Crystal record: MgZn4CoO6 (P3m1)

MgZn4CoO6 was built from MgZn5O6 (P3m1; itself made from ZnO by substitution) by replacing 20% of the Zn by Cd in an ordered pattern, then replacing Cd by Co.

Method
The geometry is from PBE (420 eV cutoff) under symmetry constraints. Values from the machine-learned potential MACE-MPA-0 follow a separate relaxation.

Computing times, on virtual CPUs of a shared Intel Xeon (Granite Rapids) server
Method | k-points | One run
PBE | 11×11×2 | 2.9 min on 2 CPUs
r2SCAN | 11×11×2 | 4.3 min on 2 CPUs
MACE-MPA-0 | n/a | under 1 s on 1 CPU
One run is the wall time to compute the 12-atom cell from scratch, at fixed geometry with those k-points, plus any analysis of its bands, orbitals and charges, which differs between methods.

PBE often misses the gap of magnetic compounds like this one. Bulk MgZn4CoO6 was computed with parallel spins. At its relaxed geometry under PBE, the lower of two antiparallel starts ends about 70 meV per magnetic atom lower, so the moment, gap and stability given are not the ground state's.

Structure
{"space_group": "P3m1 (No. 156)", "abc_angstrom": [3.275, 3.275, 15.815], "angles": [90, 90, 120], "sites": [["O", "1b", 0.3333, 0.6667, 0.7066], ["O", "1a", 0, 0, 0.8718], ["O", "1b", 0.3333, 0.6667, 0.3757], ["O", "1a", 0, 0, 0.5395], ["O", "1b", 0.3333, 0.6667, 0.0394], ["O", "1a", 0, 0, 0.207], ["Mg", "1b", 0.3333, 0.6667, 0.502], ["Co", "1b", 0.3333, 0.6667, 0.8323], ["Zn", "1a", 0, 0, 0.999], ["Zn", "1a", 0, 0, 0.6659], ["Zn", "1b", 0.3333, 0.6667, 0.1665], ["Zn", "1a", 0, 0, 0.3338]]}

Properties
Method | Formation energy (eV/atom) | Spin moment per atom (μB) | Volume per atom (Å³)
PBE | −1.481 | 0.25 | 12.24
MACE-MPA-0 | n/a | n/a | 12.34

It has no band gap in PBE, and the states at the Fermi level are mainly Co d.

Stability
At 0 K, MACE-MPA-0 finds no imaginary vibration in a supercell of 48 atoms.